Relaxed structures: TiCr2Mn

One point defect at a time was put into TiCr2Mn: Ti vacancy; Cr-on-Ti antisite; Mn-on-Cr antisite (next to 4 Cr and 4 Mn). The perfect cell has 32 atoms. Its lattice was held, and the atoms relaxed.

TiCr2Mn (F-43m), relaxed in PBEsol (our DFT code):
{"group": "F-43m", "cell": {"a": 5.74}, "sites": [["Cr", "4b", 0, 0, 0.5], ["Cr", "4d", 0.25, 0.25, 0.75], ["Mn", "4c", 0.25, 0.25, 0.25], ["Ti", "4a", 0, 0, 0]]}

A neutral Ti vacancy in TiCr2Mn (F-43m), 32-atom cell, spin-polarized, relaxed in PBEsol (our DFT code):
{"group": "F-43m", "cell": {"a": 11.48}, "sites": [["Cr", "4c", 0.25, 0.25, 0.25], ["Cr", "4d", 0.25, 0.25, 0.75], ["Cr", "16e", 0.1182, 0.1182, 0.1182], ["Cr", "16e", 0.1254, 0.1254, 0.6254], ["Cr", "24f", 0, 0, 0.2461], ["Mn", "16e", 0.123, 0.123, 0.877], ["Mn", "16e", 0.127, 0.127, 0.373], ["Ti", "4b", 0, 0, 0.5], ["Ti", "24g", 0.0008, 0.25, 0.25]]}

A neutral Ti vacancy in TiCr2Mn (F-43m), 32-atom cell, spin-polarized, relaxed in r2SCAN (VASP) (doubtful):
{"group": "F-43m", "cell": {"a": 11.54}, "sites": [["Cr", "4c", 0.25, 0.25, 0.25], ["Cr", "4d", 0.25, 0.25, 0.75], ["Cr", "16e", 0.1186, 0.1186, 0.1186], ["Cr", "16e", 0.1255, 0.1255, 0.6255], ["Cr", "24f", 0, 0, 0.2509], ["Mn", "16e", 0.1209, 0.1209, 0.8791], ["Mn", "16e", 0.1255, 0.1255, 0.3745], ["Ti", "4b", 0, 0, 0.5], ["Ti", "24g", 0.0023, 0.25, 0.25]]}

A neutral Cr-on-Ti antisite in TiCr2Mn (F-43m), 32-atom cell, relaxed in PBEsol (our DFT code):
{"group": "F-43m", "cell": {"a": 11.48}, "sites": [["Cr", "4a", 0, 0, 0], ["Cr", "4c", 0.25, 0.25, 0.25], ["Cr", "4d", 0.25, 0.25, 0.75], ["Cr", "16e", 0.122, 0.122, 0.122], ["Cr", "16e", 0.1254, 0.1254, 0.6254], ["Cr", "24f", 0, 0, 0.2483], ["Mn", "16e", 0.1231, 0.1231, 0.8769], ["Mn", "16e", 0.1261, 0.1261, 0.3739], ["Ti", "4b", 0, 0, 0.5], ["Ti", "24g", 0.0002, 0.25, 0.75]]}

A neutral Cr-on-Ti antisite in TiCr2Mn (F-43m), 32-atom cell, relaxed in r2SCAN (VASP):
{"group": "F-43m", "cell": {"a": 11.54}, "sites": [["Cr", "4a", 0, 0, 0], ["Cr", "4c", 0.25, 0.25, 0.25], ["Cr", "4d", 0.25, 0.25, 0.75], ["Cr", "16e", 0.1213, 0.1213, 0.1213], ["Cr", "16e", 0.1254, 0.1254, 0.6254], ["Cr", "24f", 0, 0, 0.2483], ["Mn", "16e", 0.1229, 0.1229, 0.8771], ["Mn", "16e", 0.1263, 0.1263, 0.3737], ["Ti", "4b", 0, 0, 0.5], ["Ti", "24g", 0.0002, 0.25, 0.75]]}

A neutral Mn-on-Cr antisite (next to 4 Cr and 4 Mn) in TiCr2Mn (F-43m), 32-atom cell, relaxed in PBEsol (our DFT code):
{"group": "F-43m", "cell": {"a": 11.48}, "sites": [["Cr", "4c", 0.25, 0.25, 0.25], ["Cr", "16e", 0.125, 0.125, 0.125], ["Cr", "16e", 0.1258, 0.1258, 0.6258], ["Cr", "24f", 0, 0, 0.2499], ["Mn", "4d", 0.25, 0.25, 0.75], ["Mn", "16e", 0.1247, 0.1247, 0.3753], ["Mn", "16e", 0.1249, 0.1249, 0.8751], ["Ti", "4a", 0, 0, 0], ["Ti", "4b", 0, 0, 0.5], ["Ti", "24g", 0.0003, 0.25, 0.75]]}

A neutral Mn-on-Cr antisite (next to 4 Cr and 4 Mn) in TiCr2Mn (F-43m), 32-atom cell, relaxed in r2SCAN (VASP):
{"group": "F-43m", "cell": {"a": 11.54}, "sites": [["Cr", "4c", 0.25, 0.25, 0.25], ["Cr", "16e", 0.125, 0.125, 0.125], ["Cr", "16e", 0.1258, 0.1258, 0.6258], ["Cr", "24f", 0, 0, 0.2499], ["Mn", "4d", 0.25, 0.25, 0.75], ["Mn", "16e", 0.1247, 0.1247, 0.3753], ["Mn", "16e", 0.1249, 0.1249, 0.8751], ["Ti", "4a", 0, 0, 0], ["Ti", "4b", 0, 0, 0.5], ["Ti", "24g", 0.0002, 0.25, 0.75]]}
